Relaxed structures: Mn2CoAl

The amount of W in Mn2CoAl was varied, by putting it in place of one Co atom in cells of 32 and 16 atoms. In each cell the atoms and the lattice relaxed.

Mn2CoAl (F-43m), spin-polarized, relaxed in BEEF-vdW (VASP):
{"group": "F-43m", "cell": {"a": 5.905}, "sites": [["Al", "4d", 0.25, 0.25, 0.75], ["Co", "4b", 0, 0, 0.5], ["Mn", "4a", 0, 0, 0], ["Mn", "4c", 0.25, 0.25, 0.25]]}

W substituting for Co in Mn2CoAl (F-43m), 12.5% W, spin-polarized, relaxed in r2SCAN (our DFT code) (doubtful):
{"group": "F-43m", "cell": {"a": 11.868}, "sites": [["Al", "16e", 0.1195, 0.1195, 0.8805], ["Al", "16e", 0.1262, 0.1262, 0.3738], ["Co", "4c", 0.25, 0.25, 0.25], ["Co", "24f", 0, 0, 0.2519], ["Mn", "4a", 0, 0, 0], ["Mn", "4b", 0, 0, 0.5], ["Mn", "16e", 0.122, 0.122, 0.622], ["Mn", "16e", 0.1263, 0.1263, 0.1263], ["Mn", "24g", 0.0046, 0.25, 0.75], ["W", "4d", 0.25, 0.25, 0.75]]}

W substituting for Co in Mn2CoAl (F-43m), 12.5% W, spin-polarized, relaxed in PBEsol (our DFT code) (doubtful):
{"group": "F-43m", "cell": {"a": 11.376}, "sites": [["Al", "16e", 0.1198, 0.1198, 0.8802], ["Al", "16e", 0.125, 0.125, 0.375], ["Co", "4c", 0.25, 0.25, 0.25], ["Co", "24f", 0, 0, 0.2508], ["Mn", "4a", 0, 0, 0], ["Mn", "4b", 0, 0, 0.5], ["Mn", "16e", 0.124, 0.124, 0.624], ["Mn", "16e", 0.1255, 0.1255, 0.1255], ["Mn", "24g", 0.001, 0.25, 0.25], ["W", "4d", 0.25, 0.25, 0.75]]}

W substituting for Co in Mn2CoAl (F-43m), 12.5% W, spin-polarized, relaxed in SOGGA11 (VASP) (doubtful):
{"group": "F-43m", "cell": {"a": 11.708}, "sites": [["Al", "16e", 0.1203, 0.1203, 0.8797], ["Al", "16e", 0.1249, 0.1249, 0.3751], ["Co", "4c", 0.25, 0.25, 0.25], ["Co", "24f", 0, 0, 0.251], ["Mn", "4a", 0, 0, 0], ["Mn", "4b", 0, 0, 0.5], ["Mn", "16e", 0.1248, 0.1248, 0.6248], ["Mn", "16e", 0.1253, 0.1253, 0.1253], ["Mn", "24g", 0.0006, 0.25, 0.25], ["W", "4d", 0.25, 0.25, 0.75]]}

W substituting for Co in Mn2CoAl (F-43m), 12.5% W, spin-polarized, relaxed in BEEF-vdW (VASP):
{"group": "F-43m", "cell": {"a": 11.842}, "sites": [["Al", "16e", 0.1195, 0.1195, 0.8805], ["Al", "16e", 0.1261, 0.1261, 0.3739], ["Co", "4c", 0.25, 0.25, 0.25], ["Co", "24f", 0, 0, 0.2523], ["Mn", "4a", 0, 0, 0], ["Mn", "4b", 0, 0, 0.5], ["Mn", "16e", 0.1221, 0.1221, 0.6221], ["Mn", "16e", 0.126, 0.126, 0.126], ["Mn", "24g", 0.0053, 0.25, 0.75], ["W", "4d", 0.25, 0.25, 0.75]]}

W substituting for Co in Mn2CoAl (F-43m), 12.5% W, spin-polarized, relaxed in r2SCAN+rVV10 (our DFT code) (doubtful):
{"group": "F-43m", "cell": {"a": 11.836}, "sites": [["Al", "16e", 0.1195, 0.1195, 0.8805], ["Al", "16e", 0.1262, 0.1262, 0.3738], ["Co", "4c", 0.25, 0.25, 0.25], ["Co", "24f", 0, 0, 0.252], ["Mn", "4a", 0, 0, 0], ["Mn", "4b", 0, 0, 0.5], ["Mn", "16e", 0.1219, 0.1219, 0.6219], ["Mn", "16e", 0.1264, 0.1264, 0.1264], ["Mn", "24g", 0.0047, 0.25, 0.75], ["W", "4d", 0.25, 0.25, 0.75]]}

W substituting for Co in Mn2CoAl (F-43m), 25% W, spin-polarized, relaxed in r2SCAN (our DFT code) (doubtful):
{"group": "P-43m", "cell": {"a": 5.965}, "sites": [["Al", "4e", 0.2407, 0.2407, 0.7593], ["Co", "3d", 0, 0, 0.5], ["Mn", "1a", 0, 0, 0], ["Mn", "3c", 0, 0.5, 0.5], ["Mn", "4e", 0.247, 0.247, 0.247], ["W", "1b", 0.5, 0.5, 0.5]]}

W substituting for Co in Mn2CoAl (F-43m), 25% W, spin-polarized, relaxed in PBEsol (our DFT code) (doubtful):
{"group": "P-43m", "cell": {"a": 5.726}, "sites": [["Al", "4e", 0.2393, 0.2393, 0.7607], ["Co", "3d", 0, 0, 0.5], ["Mn", "1a", 0, 0, 0], ["Mn", "3c", 0, 0.5, 0.5], ["Mn", "4e", 0.2495, 0.2495, 0.2495], ["W", "1b", 0.5, 0.5, 0.5]]}

W substituting for Co in Mn2CoAl (F-43m), 25% W, spin-polarized, relaxed in BEEF-vdW (VASP):
{"group": "P-43m", "cell": {"a": 5.909}, "sites": [["Al", "4e", 0.2405, 0.2405, 0.7595], ["Co", "3d", 0, 0, 0.5], ["Mn", "1a", 0, 0, 0], ["Mn", "3c", 0, 0.5, 0.5], ["Mn", "4e", 0.2465, 0.2465, 0.2465], ["W", "1b", 0.5, 0.5, 0.5]]}

W substituting for Co in Mn2CoAl (F-43m), 25% W, spin-polarized, relaxed in r2SCAN+rVV10 (our DFT code) (doubtful):
{"group": "P-43m", "cell": {"a": 5.948}, "sites": [["Al", "4e", 0.2407, 0.2407, 0.7593], ["Co", "3d", 0, 0, 0.5], ["Mn", "1a", 0, 0, 0], ["Mn", "3c", 0, 0.5, 0.5], ["Mn", "4e", 0.2469, 0.2469, 0.2469], ["W", "1b", 0.5, 0.5, 0.5]]}
